Relaxed structures: KNbO3

The amount of Mg in KNbO3 was varied, by putting it in place of one Nb atom in cells of 35 and 20 atoms. In each cell the atoms and the lattice relaxed.

Mg substituting for Nb in KNbO3 (R3m), 14.3% Mg, spin-polarized, relaxed in r2SCAN (VASP):
{"group": "R-3", "cell": {"a": 15.077, "c": 6.98}, "sites": [["K", "3b", 0, 0, 0.5], ["K", "18f", 0.0467, 0.2368, 0.1664], ["Mg", "3a", 0, 0, 0], ["Nb", "18f", 0.0431, 0.2319, 0.6769], ["O", "9d", 0, 0.5, 0.5], ["O", "18f", 0.0246, 0.123, 0.8262], ["O", "18f", 0.0247, 0.6209, 0.8374], ["O", "18f", 0.0715, 0.8555, 0.4997]]}

Mg substituting for Nb in KNbO3 (R3m), 14.3% Mg, spin-polarized, relaxed in PBEsol (VASP) (doubtful):
{"group": "R-3", "cell": {"a": 15.016, "c": 6.959}, "sites": [["K", "3a", 0, 0, 0], ["K", "18f", 0.0468, 0.8103, 0.666], ["Mg", "3b", 0, 0, 0.5], ["Nb", "18f", 0.0441, 0.8112, 0.1758], ["O", "9e", 0, 0.5, 0], ["O", "18f", 0.024, 0.4036, 0.3381], ["O", "18f", 0.0246, 0.9017, 0.3257], ["O", "18f", 0.0721, 0.2162, 0.9997]]}

Mg substituting for Nb in KNbO3 (R3m), 25% Mg, spin-polarized, relaxed in r2SCAN (VASP):
{"group": "R3m", "cell": {"a": 11.321, "c": 7.085}, "sites": [["K", "3a", 0, 0, 0.995], ["K", "9b", 0.1674, 0.3347, 0.3265], ["Mg", "3a", 0, 0, 0.4791], ["Nb", "9b", 0.173, 0.346, 0.8284], ["O", "9b", 0.0785, 0.1569, 0.669], ["O", "9b", 0.1731, 0.0865, 0.3182], ["O", "18c", 0.0831, 0.4123, 0.6565]]}

Mg substituting for Nb in KNbO3 (R3m), 25% Mg, spin-polarized, relaxed in PBEsol (VASP):
{"group": "R3m", "cell": {"a": 11.347, "c": 7.009}, "sites": [["K", "3a", 0, 0, 0.992], ["K", "9b", 0.167, 0.3341, 0.3251], ["Mg", "3a", 0, 0, 0.4888], ["Nb", "9b", 0.1722, 0.3443, 0.825], ["O", "9b", 0.083, 0.166, 0.6704], ["O", "9b", 0.174, 0.087, 0.3212], ["O", "18c", 0.0835, 0.4146, 0.6556]]}
